Relaxed structures from a DFT study of Ir on Ga's site in GaAs (F-43m)

They can include metastable forms and reference structures, such as a clean host or a free molecule. Learned potentials proposed many of the starting structures, and made any amorphous part.

A periodic cell (As27Ga26Ir, charge -4), relaxed in HSE06:
54
Lattice="-8.502 0 8.502 0 8.502 8.502 -8.502 8.502 0" pbc="T T T"
Ga -5.678 2.856 2.839
Ga -11.208 8.497 2.785
Ga -5.656 8.493 2.955
Ga -8.491 11.372 3.018
As -4.237 4.269 4.28
As -7.072 7.029 4.328
As -9.95 9.948 4.369
Ga -8.483 8.493 5.712
Ga -5.639 5.656 5.768
Ga -11.351 11.373 5.778
As -12.803 9.86 7.035
As -7.099 4.199 7.094
As -9.918 7.061 7.122
As -4.167 7.094 7.134
As -7.061 9.942 7.117
As -9.91 12.853 7.13
Ga -6.466 1.991 8.02
Ga -8.488 5.612 8.533
Ga -11.377 8.505 8.508
Ga -5.63 8.496 8.52
Ir -16.656 8.796 8.493
Ga -8.507 11.383 8.514
Ga -11.251 14.253 8.729
As -12.88 12.658 9.681
As -9.67 15.874 9.756
As -12.788 7.09 9.944
As -7.076 7.079 9.937
As -9.945 9.946 9.921
As -4.219 9.944 9.939
As -7.074 12.817 9.924
As -9.908 4.199 9.964
As -15.545 9.982 10.3
Ga -14.082 14.071 11.243
Ga -11.315 5.688 11.334
Ga -8.504 8.526 11.35
Ga -11.461 11.436 11.256
Ga -8.563 14.296 11.259
As -12.68 15.539 12.632
As -9.947 12.793 12.656
As -9.915 7.109 12.789
As -12.695 9.933 12.799
As -7.078 9.94 12.778
As -15.544 12.84 12.81
Ga -8.626 11.385 14.137
Ga -11.323 14.152 14.143
Ga -14.112 16.882 14.069
Ga -14.128 11.36 14.17
Ga -16.922 14.26 14.238
Ga -11.257 8.614 14.256
As -12.718 12.774 15.612
As -15.591 15.714 15.61
As -9.785 9.884 15.663
Ga -11.285 11.29 16.929
Ga -14.206 14.236 16.923

A periodic cell (As27Ga26Ir, charge -3, net moment 1 μB), relaxed in HSE06:
54
Lattice="-8.502 0 8.502 0 8.502 8.502 -8.502 8.502 0" pbc="T T T"
Ga -5.662 2.855 2.823
Ga -8.544 5.789 2.768
Ga -11.229 8.49 2.799
Ga -5.6 8.435 3.008
Ga -8.473 11.335 2.992
As -4.235 4.257 4.278
As -7.073 7.021 4.346
As -9.947 9.935 4.359
Ga -8.486 8.494 5.72
Ga -5.632 5.643 5.766
Ga -11.353 11.37 5.77
As -12.815 9.864 7.044
As -7.119 4.217 7.079
As -9.927 7.07 7.124
As -4.177 7.086 7.131
As -7.062 9.937 7.119
As -9.915 12.841 7.134
Ga -6.459 2.051 8.027
Ir -8.219 0.39 8.536
Ga -8.492 5.631 8.531
Ga -11.378 8.512 8.516
Ga -5.633 8.492 8.518
Ga -8.505 11.376 8.512
Ga -11.268 14.241 8.713
As -12.893 12.661 9.676
As -9.698 15.838 9.777
As -7.074 7.079 9.938
As -9.945 9.949 9.919
As -4.21 9.933 9.929
As -7.074 12.809 9.922
As -9.883 4.191 9.963
As -12.756 7.071 9.959
As -15.419 9.962 10.318
Ga -11.462 11.44 11.235
Ga -14.091 14.07 11.246
Ga -11.297 5.659 11.345
Ga -8.506 8.527 11.336
As -9.964 12.81 12.639
As -12.71 15.543 12.649
As -9.904 7.098 12.778
As -12.688 9.947 12.798
As -7.077 9.947 12.752
As -15.556 12.831 12.82
Ga -8.607 11.409 14.086
Ga -11.329 14.168 14.145
Ga -14.131 16.913 14.073
Ga -11.289 8.566 14.217
Ga -14.137 11.355 14.18
Ga -16.935 14.27 14.262
As -9.809 9.886 15.562
As -12.719 12.771 15.616
As -15.611 15.771 15.653
Ga -11.262 11.286 16.949
Ga -14.203 14.244 16.947

A periodic cell (As27Ga26Ir, net moment 2 μB), relaxed in HSE06:
54
Lattice="-8.502 0 8.502 0 8.502 8.502 -8.502 8.502 0" pbc="T T T"
Ga -5.671 5.66 0.017
Ga -2.79 0.018 2.792
Ga -5.661 2.822 2.839
Ga -8.486 5.656 2.838
As -7.078 7.09 4.243
As -9.907 9.921 4.246
As -4.251 4.25 4.251
Ga -5.713 0.017 5.709
Ga -8.51 2.841 5.68
Ga -2.843 2.822 5.661
Ga -11.338 5.678 5.668
Ga -5.666 5.676 5.666
Ga -0.02 5.657 5.663
Ga -8.497 8.499 5.664
As -7.085 4.26 7.084
As -9.919 7.092 7.086
As -4.24 7.092 7.078
As -12.762 9.919 7.096
As -7.08 9.918 7.082
As -9.924 12.733 7.078
Ga -11.319 2.838 8.495
Ga -5.682 2.842 8.506
Ga -8.502 5.675 8.502
Ga -2.831 5.661 8.481
Ir -16.996 8.502 8.508
Ga -11.342 8.499 8.507
Ga -5.662 8.499 8.497
Ga -8.502 11.328 8.502
As -9.837 15.567 9.845
As -9.919 4.26 9.919
As -12.765 7.091 9.926
As -7.083 7.092 9.92
As -15.618 9.894 9.898
As -9.923 9.918 9.923
As -4.241 9.92 9.908
As -7.079 12.735 9.925
As -12.755 12.758 9.924
Ga -8.498 2.847 11.328
Ga -11.34 5.676 11.336
Ga -5.664 5.681 11.338
Ga -14.18 8.53 11.33
Ga -8.507 8.499 11.34
Ga -11.34 11.336 11.342
As -9.926 7.091 12.76
As -12.751 9.922 12.755
As -7.096 9.922 12.76
As -15.578 12.758 12.75
As -9.924 12.757 12.759
As -12.751 15.617 12.755
Ga -11.322 8.531 14.18
Ga -14.163 11.336 14.167
As -9.88 9.886 15.617
As -12.747 12.756 15.585
As -15.669 15.565 15.659

A periodic cell (As27Ga26Ir, charge -2), relaxed in HSE06:
54
Lattice="-8.502 0 8.502 0 8.502 8.502 -8.502 8.502 0" pbc="T T T"
Ga -11.223 8.481 2.749
Ga -5.649 2.805 2.843
As -7.074 7.077 4.237
As -9.89 9.932 4.233
As -4.244 4.251 4.259
Ga -5.665 5.681 5.69
Ga -8.486 8.5 5.656
Ga -11.343 11.304 5.67
Ga -8.475 14.171 5.703
As -7.079 4.242 7.098
As -9.918 7.098 7.091
As -4.203 7.08 7.09
As -12.787 9.928 7.114
As -7.064 9.921 7.085
As -9.927 12.733 7.076
Ir -8.485 0.119 8.518
Ga -8.495 5.67 8.509
Ga -11.36 8.5 8.518
Ga -5.63 8.5 8.5
Ga -8.495 11.337 8.508
Ga -11.272 14.186 8.539
Ga -5.718 14.186 8.475
Ga -14.193 11.344 8.585
As -9.73 15.605 9.784
As -9.908 4.244 9.923
As -12.787 7.08 9.926
As -7.071 7.098 9.928
As -15.595 9.896 9.945
As -9.924 9.921 9.934
As -4.202 9.928 9.906
As -7.065 12.736 9.939
As -12.738 12.786 9.933
Ga -11.328 5.681 11.326
Ga -14.185 8.555 11.335
Ga -16.931 11.358 11.333
Ga -8.518 14.171 11.314
Ga -8.504 8.5 11.362
Ga -11.35 11.347 11.364
Ga -14.136 14.196 11.362
As -9.916 7.076 12.78
As -12.743 9.91 12.763
As -7.097 9.931 12.785
As -15.559 12.786 12.764
As -9.926 12.78 12.76
As -12.742 15.672 12.763
Ga -11.302 8.559 14.189
Ga -14.137 11.348 14.16
Ga -8.561 11.35 14.194
Ga -11.352 14.189 14.16
Ga -14.267 16.982 14.27
As -9.887 9.886 15.591
As -12.748 12.781 15.593
As -15.761 15.604 15.736
Ga -11.293 11.339 16.936

A periodic cell (As27Ga26Ir, charge +2), relaxed in DD-RSH-CAM:
54
Lattice="-8.502 0 8.502 0 8.502 8.502 -8.502 8.502 0" pbc="T T T"
Ga -5.65 5.646 0.042
Ga -2.845 2.833 0.058
Ga -0.07 2.837 2.827
Ga -2.857 5.667 2.84
Ga -5.672 8.478 2.829
Ga -2.873 0.06 2.853
Ga -8.469 5.647 2.852
As -4.26 4.244 4.243
As -7.095 7.092 4.251
As -9.924 9.909 4.265
Ga -5.649 0.06 5.631
Ga -0.058 5.65 5.633
Ga -5.667 5.668 5.643
Ga -8.454 2.832 5.662
Ga -2.843 2.845 5.656
Ga -11.328 5.659 5.677
Ga -8.509 8.492 5.676
Ga -2.846 8.478 5.659
Ga -5.689 11.317 5.672
As -7.095 4.272 7.074
As -9.925 7.08 7.079
As -4.276 7.092 7.074
As -12.736 9.909 7.079
As -7.099 9.912 7.081
As -9.92 12.738 7.083
Ga -5.673 2.839 8.426
Ga -2.871 5.649 8.439
Ga -8.511 5.678 8.494
Ga -11.328 8.492 8.495
Ga -5.696 8.493 8.492
Ga -8.511 11.319 8.494
Ir -8.504 16.915 8.499
As -15.673 9.852 9.829
As -9.929 4.272 9.913
As -12.749 7.091 9.912
As -7.097 7.08 9.909
As -9.924 9.912 9.907
As -4.287 9.91 9.909
As -12.77 12.729 9.923
As -7.102 12.741 9.905
As -9.917 15.609 9.894
Ga -5.693 5.662 11.312
Ga -8.513 8.493 11.311
Ga -11.332 11.317 11.318
Ga -5.679 11.349 11.33
As -9.93 7.092 12.734
As -12.761 9.936 12.746
As -7.098 9.91 12.723
As -15.584 12.729 12.737
As -12.761 15.549 12.746
As -9.938 12.727 12.757
As -12.749 12.726 15.568
As -15.608 15.608 15.594
As -9.844 9.842 15.669

A periodic cell (As27Ga26Ir), relaxed in DD-RSH-CAM:
54
Lattice="-8.502 0 8.502 0 8.502 8.502 -8.502 8.502 0" pbc="T T T"
Ga -2.813 0.053 2.813
Ga -2.803 5.592 2.808
Ga -8.494 5.737 2.809
Ga -8.457 11.278 2.839
Ga -5.562 8.447 2.942
As -4.249 4.231 4.252
As -7.061 7.063 4.293
As -9.904 9.919 4.277
Ga -2.929 8.455 5.571
Ga -5.691 0.053 5.687
Ga -5.693 5.592 5.7
Ga -11.34 5.678 5.666
Ga -8.491 8.489 5.686
Ga -11.326 11.346 5.68
Ga -5.678 11.36 5.681
As -7.11 4.162 7.107
As -9.907 7.067 7.097
As -4.287 7.067 7.065
As -12.73 9.918 7.1
As -7.088 9.931 7.092
As -9.915 12.779 7.086
Ga -2.837 11.284 8.45
Ir -8.503 0.228 8.502
Ga -8.502 5.623 8.502
Ga -14.199 5.738 8.515
Ga -2.801 5.738 8.487
Ga -11.319 8.489 8.513
Ga -5.683 8.49 8.494
Ga -14.175 11.273 8.545
Ga -8.499 11.361 8.505
As -9.8 15.731 9.811
As -9.894 4.162 9.896
As -12.712 7.063 9.944
As -7.096 7.068 9.908
As -9.913 9.931 9.914
As -4.271 9.922 9.902
As -12.74 12.779 9.909
As -7.085 12.783 9.922
As -15.5 9.722 10.018
Ga -5.665 5.676 11.337
Ga -8.51 8.491 11.319
Ga -5.677 11.345 11.324
Ga -11.325 11.359 11.324
As -9.939 7.067 12.716
As -7.1 9.923 12.73
As -9.917 12.788 12.732
As -12.75 9.976 12.756
As -15.592 12.782 12.769
As -12.753 15.611 12.752
Ga -8.512 5.738 14.199
Ga -8.556 11.289 14.156
As -10.006 9.758 15.486
As -12.77 12.786 15.594
As -15.697 15.732 15.704

A periodic cell (As27Ga26Ir, charge -1, net moment 1 μB), relaxed in DD-RSH-CAM:
54
Lattice="-8.502 0 8.502 0 8.502 8.502 -8.502 8.502 0" pbc="T T T"
Ga -2.762 0.009 2.771
Ga -5.622 8.494 2.878
As -4.245 4.234 4.249
As -9.893 9.919 4.248
As -7.064 7.061 4.258
Ga -5.729 0.007 5.726
Ga -5.677 5.627 5.688
Ga -8.485 8.487 5.663
Ga -11.335 11.315 5.667
As -7.093 4.194 7.096
As -9.908 7.077 7.089
As -4.245 7.065 7.072
As -12.757 9.915 7.103
As -7.075 9.919 7.081
As -9.92 12.743 7.073
Ir -8.509 0.18 8.489
Ga -8.496 5.638 8.499
Ga -11.337 8.487 8.51
Ga -5.656 8.488 8.489
Ga -8.495 11.341 8.5
Ga -11.283 14.205 8.506
Ga -14.179 11.303 8.561
As -9.762 15.659 9.79
As -9.898 4.194 9.903
As -12.745 7.064 9.93
As -7.083 7.078 9.91
As -9.916 9.919 9.918
As -4.234 9.916 9.895
As -7.07 12.746 9.927
As -12.735 12.779 9.914
As -15.542 9.81 9.974
Ga -11.313 5.627 11.312
Ga -8.506 8.489 11.334
Ga -16.939 11.311 11.33
Ga -11.335 11.347 11.336
Ga -5.659 11.314 11.331
Ga -14.152 14.182 11.342
Ga -8.502 14.198 11.304
As -9.924 7.062 12.742
As -9.92 12.783 12.735
As -12.746 9.935 12.751
As -7.098 9.919 12.753
As -15.576 12.78 12.762
As -12.747 15.635 12.75
Ga -11.369 8.494 14.121
Ga -14.158 11.347 14.165
Ga -8.556 11.319 14.162
Ga -16.991 14.2 14.201
Ga -11.343 14.181 14.157
As -9.968 9.844 15.512
As -12.762 12.783 15.584
As -15.724 15.658 15.722
Ga -11.324 11.313 16.937
Ga -14.206 14.203 16.993

A periodic cell (As27Ga26Ir, charge -2, net moment 2 μB), relaxed in DD-RSH-CAM:
54
Lattice="-8.502 0 8.502 0 8.502 8.502 -8.502 8.502 0" pbc="T T T"
Ga -5.634 8.498 2.869
As -7.083 7.061 4.249
As -9.92 9.914 4.248
As -4.25 4.244 4.252
Ga -2.865 8.496 5.635
Ga -5.691 5.638 5.693
Ga -8.495 8.492 5.662
Ga -11.321 11.339 5.684
As -7.092 4.18 7.095
As -9.915 7.068 7.089
As -4.247 7.06 7.087
As -12.758 9.915 7.085
As -7.085 9.928 7.088
As -9.917 12.795 7.087
Ir -8.512 0.236 8.494
Ga -8.502 5.619 8.502
Ga -11.344 8.492 8.508
Ga -5.66 8.492 8.498
Ga -8.5 11.37 8.504
Ga -14.184 11.277 8.571
Ga -11.276 14.237 8.564
As -9.799 15.724 9.814
As -9.908 4.18 9.913
As -12.755 7.06 9.922
As -7.088 7.067 9.915
As -9.917 9.928 9.918
As -4.242 9.915 9.921
As -12.743 12.767 9.9
As -7.083 12.798 9.92
As -15.539 9.819 9.974
Ga -11.31 5.638 11.313
Ga -8.506 8.493 11.342
Ga -16.937 11.278 11.327
Ga -5.683 11.338 11.319
Ga -11.345 11.353 11.346
Ga -14.16 14.153 11.345
Ga -8.564 14.234 11.285
Ga -11.295 16.963 11.298
As -9.903 12.768 12.744
As -9.916 7.06 12.756
As -12.75 9.924 12.755
As -7.082 9.914 12.758
As -15.603 12.768 12.763
As -12.753 15.601 12.753
Ga -8.567 11.286 14.173
Ga -14.159 11.353 14.162
Ga -16.941 14.236 14.227
Ga -11.347 14.152 14.161
Ga -14.21 16.963 14.21
As -9.978 9.846 15.52
As -12.762 12.768 15.606
As -15.697 15.725 15.703
Ga -11.327 11.285 16.937
Ga -14.224 14.236 16.943

A periodic cell (As27Ga26Ir, charge +1, net moment 1 μB), relaxed in DD-RSH-CAM:
54
Lattice="-8.502 0 8.502 0 8.502 8.502 -8.502 8.502 0" pbc="T T T"
Ga -2.839 0.068 2.836
Ga -5.673 2.852 2.827
Ga -2.823 5.645 2.829
Ga -8.475 5.694 2.841
Ga -8.515 11.314 2.832
Ga -5.624 8.479 2.877
As -4.251 4.249 4.248
As -7.069 7.085 4.274
As -9.912 9.923 4.278
Ga -2.87 8.488 5.63
Ga -5.665 0.068 5.66
Ga -2.83 2.857 5.672
Ga -5.671 5.643 5.677
Ga -11.328 5.673 5.674
Ga -8.494 8.497 5.682
Ga -5.674 11.342 5.676
As -7.098 4.229 7.091
As -9.912 7.081 7.09
As -4.272 7.094 7.074
As -12.726 9.92 7.092
As -7.087 9.929 7.087
As -9.91 12.767 7.089
Ir -8.501 0.035 8.507
Ga -5.668 2.818 8.479
Ga -14.165 5.695 8.532
Ga -8.502 5.659 8.5
Ga -2.837 5.696 8.465
Ga -11.318 8.497 8.508
Ga -5.684 8.501 8.498
Ga -8.498 11.345 8.503
Ga -2.83 11.321 8.504
As -9.907 4.228 9.908
As -12.728 7.087 9.932
As -7.09 7.08 9.911
As -15.58 9.804 9.918
As -9.914 9.93 9.914
As -4.269 9.928 9.905
As -12.751 12.755 9.919
As -7.088 12.771 9.916
As -9.862 15.654 9.871
Ga -5.673 5.675 11.328
Ga -8.503 8.501 11.318
Ga -11.325 11.341 11.328
As -9.926 7.094 12.731
As -7.097 9.929 12.732
As -9.92 12.762 12.747
As -12.752 9.952 12.751
As -15.584 12.756 12.752
As -12.751 15.589 12.754
Ga -8.529 5.697 14.164
Ga -8.503 11.322 14.167
As -9.914 9.816 15.583
As -12.754 12.761 15.585
As -15.633 15.659 15.644

A periodic cell (As27Ga26Ir, charge -4), relaxed in DD-RSH-CAM:
54
Lattice="-8.502 0 8.502 0 8.502 8.502 -8.502 8.502 0" pbc="T T T"
Ga -5.68 2.856 2.839
Ga -11.203 8.495 2.781
Ga -5.653 8.488 2.957
Ga -8.493 11.375 3.019
As -4.236 4.27 4.278
As -7.073 7.023 4.327
As -9.953 9.948 4.372
Ga -8.482 8.492 5.712
Ga -5.633 5.657 5.771
Ga -11.35 11.38 5.781
As -12.8 9.865 7.036
As -7.093 4.203 7.096
As -9.917 7.06 7.125
As -4.159 7.092 7.138
As -7.061 9.943 7.118
As -9.913 12.862 7.135
Ga -6.462 1.995 8.021
Ga -8.487 5.611 8.536
Ga -11.376 8.507 8.51
Ga -5.627 8.495 8.52
Ir -16.65 8.803 8.505
Ga -8.508 11.385 8.514
Ga -11.256 14.247 8.743
As -12.904 12.632 9.646
As -9.668 15.879 9.743
As -12.789 7.087 9.94
As -7.074 7.079 9.941
As -9.947 9.949 9.925
As -4.218 9.944 9.94
As -7.075 12.821 9.924
As -9.911 4.196 9.962
As -15.541 9.985 10.305
Ga -11.475 11.441 11.244
Ga -14.077 14.057 11.229
Ga -11.314 5.689 11.332
Ga -8.569 14.3 11.253
Ga -8.504 8.528 11.352
As -9.949 12.789 12.649
As -12.68 15.532 12.623
As -9.916 7.109 12.791
As -12.691 9.933 12.796
As -7.079 9.941 12.785
As -15.543 12.846 12.81
Ga -8.628 11.385 14.143
Ga -11.322 14.15 14.143
Ga -14.11 16.88 14.071
Ga -14.128 11.36 14.168
Ga -16.921 14.266 14.243
Ga -11.253 8.616 14.261
As -12.719 12.773 15.616
As -15.601 15.729 15.619
As -9.773 9.871 15.673
Ga -11.28 11.282 16.924
Ga -14.213 14.24 16.918

A periodic cell (As27Ga26Ir, charge -3, net moment 1 μB), relaxed in DD-RSH-CAM:
54
Lattice="-8.502 0 8.502 0 8.502 8.502 -8.502 8.502 0" pbc="T T T"
Ga -5.664 2.854 2.822
Ga -8.55 5.794 2.763
Ga -11.224 8.486 2.795
Ga -5.595 8.429 3.012
Ga -8.474 11.336 2.994
As -4.234 4.258 4.275
As -7.074 7.015 4.347
As -9.951 9.936 4.361
Ga -8.486 8.493 5.72
Ga -5.625 5.644 5.769
Ga -11.352 11.376 5.774
As -12.812 9.868 7.045
As -7.115 4.222 7.081
As -9.927 7.069 7.127
As -4.17 7.083 7.136
As -7.061 9.938 7.12
As -9.917 12.849 7.138
Ga -6.456 2.055 8.03
Ga -8.492 5.631 8.535
Ga -11.379 8.513 8.518
Ga -5.632 8.491 8.518
Ga -8.507 11.378 8.512
Ir -8.216 0.402 8.551
Ga -11.274 14.234 8.725
As -12.918 12.636 9.641
As -9.696 15.842 9.763
As -7.072 7.079 9.942
As -4.208 9.933 9.93
As -9.947 9.953 9.922
As -7.074 12.813 9.922
As -9.885 4.187 9.962
As -12.757 7.067 9.956
As -15.409 9.967 10.325
Ga -11.476 11.446 11.221
Ga -14.086 14.055 11.233
Ga -11.295 5.659 11.343
Ga -8.506 8.529 11.338
As -9.968 12.807 12.631
As -12.712 15.536 12.64
As -9.904 7.097 12.779
As -12.683 9.949 12.796
As -7.076 9.948 12.758
As -15.556 12.837 12.819
Ga -8.609 11.411 14.09
Ga -11.328 14.167 14.144
Ga -14.129 16.909 14.076
Ga -11.286 8.566 14.221
Ga -14.137 11.356 14.178
Ga -16.932 14.275 14.268
As -9.798 9.876 15.568
As -12.719 12.77 15.619
As -15.62 15.786 15.662
Ga -11.258 11.28 16.944
Ga -14.209 14.247 16.94

A periodic cell (As27Ga26Ir, net moment 2 μB), relaxed in DD-RSH-CAM:
54
Lattice="-8.502 0 8.502 0 8.502 8.502 -8.502 8.502 0" pbc="T T T"
Ga -5.672 5.661 0.017
Ir -8.494 8.491 0.007
Ga -2.787 0.019 2.79
Ga -5.66 2.821 2.84
Ga -8.485 5.658 2.837
As -7.077 7.091 4.242
As -9.905 9.922 4.245
As -4.251 4.251 4.251
Ga -5.715 0.018 5.711
Ga -8.514 2.839 5.684
Ga -2.844 2.82 5.66
Ga -11.338 5.679 5.668
Ga -5.666 5.677 5.666
Ga -0.021 5.658 5.664
Ga -8.496 8.499 5.664
As -7.085 4.258 7.084
As -9.919 7.092 7.086
As -4.239 7.094 7.076
As -12.763 9.92 7.098
As -7.079 9.918 7.082
As -9.925 12.732 7.078
Ga -11.315 2.836 8.49
Ga -5.685 2.841 8.51
Ga -8.502 5.673 8.502
Ga -2.83 5.663 8.48
Ga -11.343 8.498 8.508
Ga -5.661 8.499 8.497
Ga -8.502 11.327 8.502
As -9.836 15.569 9.844
As -9.92 4.259 9.92
As -12.766 7.093 9.927
As -7.084 7.093 9.919
As -15.626 9.888 9.89
As -9.924 9.918 9.923
As -4.24 9.921 9.906
As -7.079 12.734 9.925
As -12.754 12.759 9.923
Ga -8.494 2.845 11.325
Ga -11.34 5.677 11.336
Ga -5.663 5.682 11.338
Ga -14.183 8.534 11.326
Ga -8.507 8.499 11.34
Ga -11.34 11.336 11.342
As -9.928 7.092 12.761
As -12.75 9.92 12.755
As -7.098 9.923 12.761
As -15.578 12.759 12.751
As -9.924 12.758 12.758
As -12.751 15.621 12.755
Ga -11.318 8.536 14.184
Ga -14.162 11.336 14.167
As -9.871 9.88 15.626
As -12.747 12.758 15.586
As -15.67 15.567 15.66

A periodic cell (As27Ga26Ir, charge -2), relaxed in DD-RSH-CAM:
54
Lattice="-8.502 0 8.502 0 8.502 8.502 -8.502 8.502 0" pbc="T T T"
Ga -11.218 8.48 2.744
Ga -5.648 2.803 2.844
As -7.074 7.076 4.236
As -9.889 9.933 4.231
As -4.244 4.253 4.258
Ga -5.665 5.681 5.69
Ga -8.486 8.5 5.655
Ga -11.345 11.302 5.669
Ga -8.475 14.172 5.706
As -7.078 4.241 7.097
As -9.918 7.099 7.092
As -4.202 7.08 7.09
As -12.791 9.928 7.115
As -7.064 9.921 7.085
As -9.928 12.732 7.075
Ir -8.485 0.118 8.518
Ga -8.495 5.668 8.509
Ga -11.361 8.5 8.518
Ga -5.628 8.5 8.5
Ga -8.495 11.338 8.508
Ga -11.268 14.189 8.539
Ga -5.722 14.188 8.474
Ga -14.197 11.342 8.589
As -9.723 15.61 9.777
As -9.909 4.242 9.923
As -12.789 7.08 9.925
As -7.071 7.099 9.927
As -15.6 9.889 9.941
As -9.924 9.921 9.934
As -4.199 9.928 9.905
As -7.064 12.735 9.94
As -12.737 12.788 9.931
Ga -11.328 5.681 11.325
Ga -14.188 8.555 11.333
Ga -16.927 11.357 11.33
Ga -8.518 14.172 11.311
Ga -8.504 8.5 11.364
Ga -11.351 11.347 11.364
Ga -14.135 14.198 11.361
As -9.917 7.075 12.781
As -12.743 9.906 12.763
As -7.098 9.933 12.788
As -15.559 12.788 12.765
As -9.925 12.781 12.759
As -12.742 15.678 12.763
Ga -11.299 8.559 14.191
Ga -14.136 11.348 14.16
Ga -8.565 11.348 14.198
Ga -11.353 14.19 14.161
Ga -14.272 16.981 14.274
As -9.881 9.879 15.596
As -12.749 12.783 15.595
As -15.769 15.609 15.742
Ga -11.289 11.337 16.932
